Relaxed structures: Ba2Zn4Si3GeO14

In Ba2Zn4Si3GeO14, every Zn atom was replaced by Mg, Ca, Cd or Hg. Each began in the structure of Ba2Zn4Si3GeO14, and the atoms and the lattice relaxed within its symmetry.

Ba2Mg4Si3GeO14 (Pm), relaxed in PBEsol (Quantum ESPRESSO):
{"group": "Pm", "cell": {"a": 7.614, "b": 6.679, "c": 7.661, "beta": 117.86}, "sites": [["Ba", "1a", 0.2785, 0, 0.2718], ["Ba", "1b", 0.7361, 0.5, 0.7394], ["Ge", "1b", 0.1744, 0.5, 0.4121], ["Mg", "2c", 0.2277, 0.2483, 0.7786], ["Mg", "2c", 0.767, 0.2449, 0.2215], ["O", "1a", 0.3368, 0, 0.7252], ["O", "1a", 0.6168, 0, 0.6184], ["O", "1a", 0.7218, 0, 0.3419], ["O", "1b", 0.2753, 0.5, 0.6718], ["O", "1b", 0.4014, 0.5, 0.3898], ["O", "1b", 0.6647, 0.5, 0.2667], ["O", "2c", 0.0514, 0.2779, 0.3113], ["O", "2c", 0.3261, 0.2949, 0.0611], ["O", "2c", 0.6711, 0.2051, 0.9392], ["O", "2c", 0.9421, 0.205, 0.6777], ["Si", "1a", 0.5806, 0, 0.8188], ["Si", "1a", 0.8209, 0, 0.5853], ["Si", "1b", 0.422, 0.5, 0.1802]]}

Ba2Ca4Si3GeO14 (Pm), unstable to distortion according to a learned potential, relaxed in PBEsol (Quantum ESPRESSO):
{"group": "Pm", "cell": {"a": 7.491, "b": 7.257, "c": 7.66, "beta": 116.39}, "sites": [["Ba", "1a", 0.7997, 0, 0.0033], ["Ba", "1b", 0.2035, 0.5, 0.004], ["Ca", "2c", 0.2511, 0.2539, 0.4767], ["Ca", "2c", 0.7472, 0.2523, 0.5201], ["Ge", "1a", 0.1516, 0, 0.7957], ["O", "1a", 0.1811, 0, 0.5815], ["O", "1a", 0.4059, 0, 0.9829], ["O", "1a", 0.7145, 0, 0.3289], ["O", "1b", 0.2886, 0.5, 0.6834], ["O", "1b", 0.6165, 0.5, 0.0222], ["O", "1b", 0.8152, 0.5, 0.4007], ["O", "2c", 0.0194, 0.1936, 0.8095], ["O", "2c", 0.4002, 0.1907, 0.2859], ["O", "2c", 0.5954, 0.3102, 0.7081], ["O", "2c", 0.972, 0.3177, 0.1947], ["Si", "1a", 0.4693, 0, 0.2206], ["Si", "1b", 0.5341, 0.5, 0.7824], ["Si", "1b", 0.8494, 0.5, 0.2043]]}

Ba2Cd4Si3GeO14 (Pm), relaxed in PBEsol (Quantum ESPRESSO):
{"group": "Pm", "cell": {"a": 7.985, "b": 6.871, "c": 8.049, "beta": 119.37}, "sites": [["Ba", "1a", 0.2839, 0, 0.2743], ["Ba", "1b", 0.7268, 0.5, 0.7324], ["Cd", "2c", 0.2226, 0.2487, 0.7775], ["Cd", "2c", 0.7704, 0.2427, 0.2207], ["Ge", "1b", 0.1906, 0.5, 0.4142], ["O", "1a", 0.3487, 0, 0.7131], ["O", "1a", 0.6101, 0, 0.6136], ["O", "1a", 0.6986, 0, 0.349], ["O", "1b", 0.3035, 0.5, 0.6668], ["O", "1b", 0.4053, 0.5, 0.3923], ["O", "1b", 0.6532, 0.5, 0.2791], ["O", "2c", 0.0746, 0.2801, 0.3203], ["O", "2c", 0.323, 0.2985, 0.0779], ["O", "2c", 0.6764, 0.2016, 0.9216], ["O", "2c", 0.919, 0.2023, 0.673], ["Si", "1a", 0.5844, 0, 0.8084], ["Si", "1a", 0.8046, 0, 0.5847], ["Si", "1b", 0.4185, 0.5, 0.1901]]}

Ba2Hg4Si3GeO14 (Pm), relaxed in PBEsol (Quantum ESPRESSO):
{"group": "Pm", "cell": {"a": 7.102, "b": 7.157, "c": 7.981, "beta": 116.36}, "sites": [["Ba", "1a", 0.2065, 0, 0.0327], ["Ba", "1b", 0.7902, 0.5, 0.9561], ["Ge", "1b", 0.4695, 0.5, 0.2383], ["Hg", "2c", 0.1888, 0.2579, 0.4512], ["Hg", "2c", 0.7849, 0.239, 0.5473], ["O", "1a", 0.2751, 0, 0.6421], ["O", "1a", 0.5716, 0, 0.9902], ["O", "1a", 0.7475, 0, 0.3579], ["O", "1b", 0.2594, 0.5, 0.6382], ["O", "1b", 0.4305, 0.5, 0.9993], ["O", "1b", 0.7495, 0.5, 0.3671], ["O", "2c", 0.0673, 0.3138, 0.8209], ["O", "2c", 0.375, 0.2888, 0.28], ["O", "2c", 0.6349, 0.1934, 0.7364], ["O", "2c", 0.9331, 0.1862, 0.1734], ["Si", "1a", 0.5339, 0, 0.7664], ["Si", "1a", 0.8025, 0, 0.1795], ["Si", "1b", 0.1958, 0.5, 0.8136]]}

Ba2Cd4Si3GeO14 (Pm), held on the lattice of Ba2Zn4Si3GeO14, relaxed in r2SCAN (VASP):
{"group": "Pm", "cell": {"a": 7.613, "b": 6.646, "c": 7.654, "beta": 117.37}, "sites": [["Ba", "1a", 0.2376, 0, 0.2371], ["Ba", "1b", 0.7775, 0.5, 0.7764], ["Cd", "2c", 0.2592, 0.2571, 0.7937], ["Cd", "2c", 0.739, 0.2349, 0.2088], ["Ge", "1b", 0.1299, 0.5, 0.3555], ["O", "1a", 0.301, 0, 0.6191], ["O", "1a", 0.6295, 0, 0.5951], ["O", "1a", 0.8527, 0, 0.4257], ["O", "1b", 0.1412, 0.5, 0.5866], ["O", "1b", 0.3878, 0.5, 0.4183], ["O", "1b", 0.7041, 0.5, 0.3747], ["O", "2c", 0.0165, 0.2957, 0.2052], ["O", "2c", 0.3984, 0.2956, 0.119], ["O", "2c", 0.5982, 0.2048, 0.8832], ["O", "2c", 0.9726, 0.1944, 0.7731], ["Si", "1a", 0.5406, 0, 0.7534], ["Si", "1a", 0.8662, 0, 0.6427], ["Si", "1b", 0.464, 0.5, 0.2495]]}

Ba2Cd4Si3GeO14 (Pm), held on the lattice of Ba2Zn4Si3GeO14, relaxed in PBEsol (Quantum ESPRESSO):
{"group": "Pm", "cell": {"a": 7.606, "b": 6.605, "c": 7.657, "beta": 117.04}, "sites": [["Ba", "1a", 0.2448, 0, 0.2472], ["Ba", "1b", 0.7708, 0.5, 0.7673], ["Cd", "2c", 0.2596, 0.2575, 0.7948], ["Cd", "2c", 0.7387, 0.2351, 0.2077], ["Ge", "1b", 0.1284, 0.5, 0.3558], ["O", "1a", 0.302, 0, 0.6221], ["O", "1a", 0.6292, 0, 0.5948], ["O", "1a", 0.8533, 0, 0.4235], ["O", "1b", 0.1398, 0.5, 0.5879], ["O", "1b", 0.3876, 0.5, 0.4184], ["O", "1b", 0.7032, 0.5, 0.373], ["O", "2c", 0.0168, 0.2934, 0.2058], ["O", "2c", 0.3972, 0.2926, 0.1175], ["O", "2c", 0.5995, 0.2079, 0.8849], ["O", "2c", 0.9727, 0.1969, 0.7718], ["Si", "1a", 0.5423, 0, 0.7566], ["Si", "1a", 0.8672, 0, 0.6417], ["Si", "1b", 0.4623, 0.5, 0.2468]]}
